Relaxed structures: MnIrSi

Films of MnIrSi with (010) faces were cut to different thicknesses. Each has the bulk's composition, and bare surfaces. Indices refer to the conventional cell of the ordered crystal (Pnma). The in-plane lattice was held at the bulk's, and all atoms relaxed.

The (010) surface of MnIrSi (Pnma), 3.9 Å film, spin-polarized, relaxed in PBE (Quantum ESPRESSO):
12
Lattice="7.2385 0 0 0 6.0392 0 0 0 14.9291" pbc="T T F"
Si 2.709 1.292 6.265
Si 0.91 4.312 6.265
Ir 0.487 1.999 6.704
Mn 4.873 2.949 6.671
Ir 3.132 5.018 6.704
Mn 5.985 5.968 6.671
Ir 4.107 1.021 8.225
Ir 6.751 4.04 8.225
Mn 1.254 0.071 8.258
Mn 2.365 3.091 8.258
Si 6.328 1.727 8.664
Si 4.53 4.747 8.664

The (010) surface of MnIrSi (Pnma), 5.8 Å film, spin-polarized, relaxed in PBE (Quantum ESPRESSO):
18
Lattice="7.2385 0 0 0 6.0392 0 0 0 16.8582" pbc="T T F"
Si 2.81 1.378 6.372
Si 0.809 4.398 6.372
Ir 0.551 2.049 6.568
Ir 3.068 5.068 6.568
Mn 4.857 2.868 6.675
Mn 6 5.887 6.675
Mn 1.404 0.138 8.429
Ir 4.1 0.985 8.429
Si 6.433 1.616 8.429
Mn 2.215 3.157 8.429
Ir 6.758 4.005 8.429
Si 4.425 4.636 8.429
Mn 4.857 2.868 10.183
Mn 6 5.887 10.183
Ir 0.551 2.049 10.29
Ir 3.068 5.068 10.29
Si 2.81 1.378 10.486
Si 0.809 4.398 10.486

The (010) surface of MnIrSi (Pnma), 7.7 Å film, spin-polarized, relaxed in PBE (Quantum ESPRESSO):
24
Lattice="7.2385 0 0 0 6.0392 0 0 0 18.7873" pbc="T T F"
Si 2.783 1.383 6.366
Si 0.837 4.402 6.366
Ir 0.534 2.064 6.583
Mn 4.867 2.884 6.647
Ir 3.086 5.084 6.583
Mn 5.991 5.904 6.647
Mn 1.355 0.165 8.434
Ir 4.105 0.992 8.402
Si 6.402 1.614 8.448
Mn 2.264 3.185 8.434
Ir 6.753 4.012 8.402
Si 4.456 4.634 8.448
Si 2.783 1.406 10.34
Si 0.836 4.425 10.34
Ir 0.486 2.028 10.386
Mn 4.974 2.855 10.353
Ir 3.133 5.047 10.386
Mn 5.884 5.874 10.353
Mn 1.248 0.136 12.141
Mn 2.371 3.155 12.141
Ir 4.153 0.956 12.205
Ir 6.705 3.975 12.205
Si 6.402 1.637 12.421
Si 4.456 4.656 12.421
